Relaxed structures: TiO2

In TiO2, one Ti atom in 8 was replaced by Zr, Nb or Hf. All runs used one cell of 24 atoms, in which the atoms and the lattice relaxed.

Zr substituting for Ti in TiO2 (P42/mnm), 1 in 8, relaxed in PBE (VASP):
24
Lattice="4.6507 4.6508 -0.0001 4.745 -4.7451 0.0012 -4.6985 0.048 -6.0222" pbc="T T T"
O 0.888 -0.895 -6.013
O 3.787 0.859 -6.011
O -1.436 -1.417 -4.549
Ti 0.09 -0.062 -4.507
Ti 4.578 0.06 -4.503
O 1.408 1.425 -4.548
O 1.445 -3.315 -4.399
O 3.305 -1.455 -4.404
Ti 2.173 2.474 -3.065
Ti 2.518 -2.523 -2.963
O 5.611 -0.97 -2.999
O 0.903 -0.911 -3.031
O -0.921 0.912 -3.03
O 3.784 0.858 -2.992
O 1.383 1.397 -1.629
O 3.244 3.258 -1.624
O 3.284 -1.484 -1.482
Ti 0.08 -0.092 -1.515
Ti 4.647 0.032 -1.507
O 6.125 1.358 -1.482
Ti 2.357 -2.325 -0.005
O 0.92 -0.925 -0.027
O 3.805 0.838 -0.018
Zr 2.319 2.311 -0.003

Nb substituting for Ti in TiO2 (P42/mnm), 1 in 8, spin-polarized, relaxed in PBE (VASP):
{"group": "Immm", "cell": {"a": 6.599, "b": 6.628, "c": 11.924}, "sites": [["Nb", "2d", 0, 0.5, 0], ["O", "4e", 0.195, 0, 0], ["O", "4f", 0.1951, 0, 0.5], ["O", "8l", 0, 0.303, 0.1258], ["O", "8l", 0, 0.3042, 0.3753], ["O", "8m", 0.1956, 0, 0.2505], ["Ti", "2b", 0, 0.5, 0.5], ["Ti", "4i", 0, 0, 0.1243], ["Ti", "4i", 0, 0, 0.3717], ["Ti", "4j", 0, 0.5, 0.2557]]}

Hf substituting for Ti in TiO2 (P42/mnm), 1 in 8, relaxed in PBE (VASP):
24
Lattice="4.6571 4.6577 0.0009 4.7139 -4.7146 0.01 -4.6924 0.0342 -6.0193" pbc="T T T"
Ti -2.447 -2.206 -6.01
O 0.899 -0.909 -6.004
O -0.881 0.871 -6.006
Hf -2.346 2.328 -6.015
O 0.887 3.763 -5.984
Ti 0.054 0.003 -4.559
O -1.423 -1.435 -4.522
Ti 4.584 0.017 -4.533
O 1.424 1.411 -4.521
O 1.424 -3.297 -4.401
O 3.284 -1.435 -4.405
O 5.616 -0.967 -2.964
O 0.916 -0.929 -3.012
O -0.914 0.905 -3.019
O 3.783 0.862 -2.979
Ti 2.297 2.414 -3.049
Ti 2.254 -2.327 -2.949
Ti 4.663 -0.059 -1.559
Ti -0.069 0.097 -1.589
O 1.408 1.381 -1.592
O 3.266 3.236 -1.591
O 3.257 -1.457 -1.472
O 6.104 1.393 -1.471
O 8.478 0.824 0.008
